YSiGeTaO8 (I-4)

This crystal was modelled from YGe2TaO8 (I-4; itself made from ZrGeO4 by substitution) by replacing 50% of the Ge by Si in an ordered pattern.

Structure relaxed by PBEsol in the program VASP. Also run on that structure: the hybrid HSE06@PBE (GPAW) and r2SCAN (GPAW). Relaxed separately: the machine-learned potential SevenNet-0.

Computing times, on virtual CPUs of a shared Intel Xeon server
Method | k-points | One run
PBEsol (VASP) | 5×5×5 | not given
r2SCAN (GPAW) | 5×5×5 | 15 min on 2 CPUs
HSE06@PBE (GPAW) | 3×3×3 | 3.9 min on 2 CPUs
SevenNet-0 | n/a | under 1 s on 1 CPU
One run is the wall time to compute the 12-atom cell from scratch, at fixed geometry with those k-points, plus any analysis of its bands, orbitals and charges, which differs between methods.

The crystal is tetragonal (I-4). Its primitive cell in extended XYZ format, in Å:
12
Lattice="-4.8058 0 0 0 4.8058 0 2.4029 -2.4029 -5.3197" pbc="T T T"
O -3.128 3.606 -1.762
O 1.054 -1.535 -4.554
O -1.054 1.535 -4.554
O -1.677 1.2 -1.762
O -0.868 3.457 -0.765
O 1.203 0.726 -3.558
O -1.203 -0.726 -3.558
O -3.937 1.349 -0.765
Si -2.403 0 -2.66
Ge 0 0 0
Y 0 2.403 -2.66
Ta -2.403 2.403 0

Y has 8 O at 2.25 to 2.34 Å; Ta has 8 O at 2.01 to 2.25 Å; Si has 4 O at 1.66 Å.

Property | Method and value
Band gap (eV) | PBEsol gives 3.47, HSE06@PBE gives 5.42, r2SCAN gives 3.98
Formation energy (eV/atom) | PBEsol gives −2.784, SevenNet-0 gives −2.671
Volume per atom (Å³) | PBEsol gives 10.24, SevenNet-0 gives 10.63
Mean static permittivity | PBEsol gives 19.5
Bulk modulus (GPa) | PBEsol gives 218, SevenNet-0 gives 182
Harmonic-mean hole mass (m_e) | PBEsol gives 1.53
Mean electronic permittivity | PBEsol gives 4.76
Shear modulus (GPa) | PBEsol gives 81, SevenNet-0 gives 58

In PBEsol the gap is indirect; the valence edge is mainly O p; the conduction edge is mainly Ta d.

At 0 K, PBEsol finds no imaginary vibration at the zone centre.